Monoclinic Be2MgZnGe4N8 from first principles

This crystal was modelled from BeZnGe2N4 (I-4) by rearranging the Be and Ge atoms into a pattern of space group Ama2, then replacing 50% of the Zn by Mg in an ordered pattern.

Structure relaxed by HSE06 in the program VASP. Relaxed separately: r2SCAN (VASP) and the machine-learned potential SevenNet-0.

Computing times, on virtual CPUs of a shared Intel Xeon server
Method | k-points | One run
HSE06 (VASP) | 3×3×3 | not given
r2SCAN (VASP) | 5×5×4 | not given
SCAN (GPAW) | 5×5×4 | 7.9 min on 8 CPUs
PBE0 (VASP) | 3×3×3 | not given
SevenNet-0 | n/a | under 1 s on 1 CPU
One run is the wall time to compute the 16-atom cell from scratch, at fixed geometry with those k-points, plus any analysis of its bands, orbitals and charges, which differs between methods. Semilocal runs correct the energies, forces and stresses of HSE06 (VASP) for a coarse k-mesh, and a single run's time leaves them out.

The HSE06 k-mesh is coarse, which can put its gap about 0.05 eV off.

The crystal is monoclinic (Pm). Its primitive cell in extended XYZ format, in Å:
16
Lattice="2.2037 2.2037 -4.3197 2.1869 2.1869 4.3028 4.3798 -4.3798 0" pbc="T T T"
Be 2.197 0.005 2.089
Be 4.385 -2.183 2.089
Ge 4.382 -2.179 -2.113
Ge 2.127 2.127 0.012
Ge 2.254 -2.126 0
Ge 2.201 0.002 -2.113
N 3.246 1.196 -1.164
N 5.387 -1.035 3.14
N 1.162 1.162 1.196
N 5.552 1.173 1.093
N 5.576 -1.134 -1.164
N 3.344 1.007 3.14
N 3.218 3.218 1.112
N 3.217 -1.163 1.199
Mg 0.017 0.017 0.004
Zn 4.342 -0.038 0.003

Band gap (eV): HSE06 gives 3.10, r2SCAN gives 2.10
Formation energy (eV/atom): HSE06 gives −0.482, r2SCAN gives −0.565, SevenNet-0 gives −0.456
Volume per atom (Å³): HSE06 gives 10.36, r2SCAN gives 10.44, SevenNet-0 gives 10.64
Bulk modulus (GPa): SevenNet-0 gives 168

In HSE06 the gap is direct in this ordered cell; the valence edge is mainly N p; the conduction edge is mainly N s and Ge s. In GPAW, PBEsol gives a formation energy of −0.489 eV/atom (while in VASP it gives −0.536 eV/atom).

At 0 K, SevenNet-0 finds no imaginary vibration in a supercell of 64 atoms.